Relaxed structures: CdHgZnS3

One point defect at a time was put into CdHgZnS3: Hg-on-S antisite (site 1 of 4); S vacancy (site 2 of 4); S vacancy (site 4 of 4). The perfect cell has 24 atoms. Its lattice was held, and the atoms relaxed.

CdHgZnS3 (P1), relaxed in rev-vdW-DF2 (VASP):
24
Lattice="-2.3474 -4.1053 6.1622 2.3474 -4.1053 -6.1622 9.7929 -2.0527 0.4125" pbc="T T T"
Zn 6.623 -5.592 -4.407
Cd 3.088 -5.004 -3.546
S 1.175 -3.469 -3.082
S 7.354 -4.785 -2.306
Cd 9.052 -7.054 -2.203
Zn 5.516 -7.646 -1.341
Zn 5.516 -3.541 -1.341
Hg 1.896 -7.148 -0.424
S 3.653 -4.751 -0.388
Hg 1.896 -3.043 -0.424
S 0.001 -5.609 -0.001
S 0.001 -1.503 -0.001
Hg 7.896 -9.199 0.835
S 6.139 -6.802 0.801
Hg 7.896 -5.094 0.835
S 6.139 -2.697 0.801
Zn 4.276 -5.592 1.755
Cd 0.741 -5.004 2.616
S 2.439 -6.838 2.719
S 2.439 -2.733 2.719
S -1.173 -3.469 3.08
S 5.007 -4.785 3.857
Cd 6.704 -7.054 3.959
S 1.306 -4.751 5.774

A neutral Hg-on-S antisite (site 1 of 4) in CdHgZnS3 (P1), 24-atom cell, relaxed in rev-vdW-DF2 (VASP):
24
Lattice="-2.3474 -4.1053 6.1622 2.3474 -4.1053 -6.1622 9.7929 -2.0527 0.4125" pbc="T T T"
Zn 6.619 -5.674 -4.42
Cd 3.04 -5.024 -3.521
Cd 8.964 -7.087 -2.57
S 10.908 -5.547 -2.611
S 7.359 -4.789 -2.337
Zn 5.469 -3.655 -1.372
Zn 5.589 -7.642 -1.273
Hg 1.944 -7.162 -0.42
S 3.598 -4.803 -0.416
Hg 1.863 -2.974 -0.371
Hg -0.016 -5.229 0.046
S 0.035 -1.248 -0.005
Hg 7.831 -9.226 0.793
S 6.132 -6.788 0.84
Hg 7.928 -4.993 0.786
S 6.056 -2.892 0.824
Zn 4.265 -5.592 1.722
S 2.418 -6.898 2.672
S 2.45 -2.725 2.79
Cd 0.876 -4.983 2.99
S -1.119 -3.479 3.05
Cd 6.744 -7.081 3.896
S 5.002 -4.849 3.863
S 1.422 -4.873 5.743

A neutral S vacancy (site 2 of 4) in CdHgZnS3 (P1), 24-atom cell, relaxed in rev-vdW-DF2 (VASP):
23
Lattice="-2.3474 -4.1053 6.1622 2.3474 -4.1053 -6.1622 9.7929 -2.0527 0.4125" pbc="T T T"
Zn 6.555 -5.397 -4.465
Cd 3.073 -4.801 -3.765
S 1.094 -3.621 -2.791
S 7.298 -4.658 -2.365
Cd 9.127 -7.404 -2.144
Zn 6.05 -2.829 -1.557
Zn 5.332 -7.48 -1.333
Hg 1.714 -7.179 -0.413
Hg 3.07 -4.182 -0.302
S 9.636 -3.515 0.437
S 9.641 -7.695 0.52
Hg 7.782 -5.055 0.743
S 5.981 -6.693 0.758
S 5.931 -2.671 0.785
Hg 7.943 -9.452 1.017
Zn 4.222 -5.642 1.798
Cd 0.79 -4.627 2.454
S 2.265 -6.68 2.727
S 2.352 -2.532 2.739
S 8.43 -5.495 3.477
S 4.735 -4.739 3.911
Cd 7.121 -7.535 3.966
S 1.166 -4.685 5.715

A neutral S vacancy (site 4 of 4) in CdHgZnS3 (P1), 24-atom cell, relaxed in rev-vdW-DF2 (VASP):
23
Lattice="-2.3474 -4.1053 6.1622 2.3474 -4.1053 -6.1622 9.7929 -2.0527 0.4125" pbc="T T T"
Zn 6.603 -5.468 -4.354
Cd 2.644 -5.616 -3.334
S 10.929 -5.699 -2.656
S 7.242 -4.553 -2.327
Cd 8.862 -6.913 -1.99
Zn 5.224 -3.245 -1.822
Zn 5.469 -7.523 -1.354
S 3.594 -4.703 -0.512
Hg 1.833 -7.109 -0.278
Hg 1.881 -3.007 -0.326
S 9.677 -7.767 0.449
S 9.79 -3.537 0.41
S 5.922 -2.652 0.587
S 6.189 -6.729 0.767
Hg 8.097 -5.237 0.828
Hg 7.841 -9.365 0.956
Zn 4.905 -4.79 1.42
S 2.488 -2.711 2.692
Cd 1.215 -5.73 3.01
S -0.838 -3.907 3.062
S 4.985 -4.749 3.749
Cd 6.681 -6.89 3.928
S 1.291 -4.581 5.902
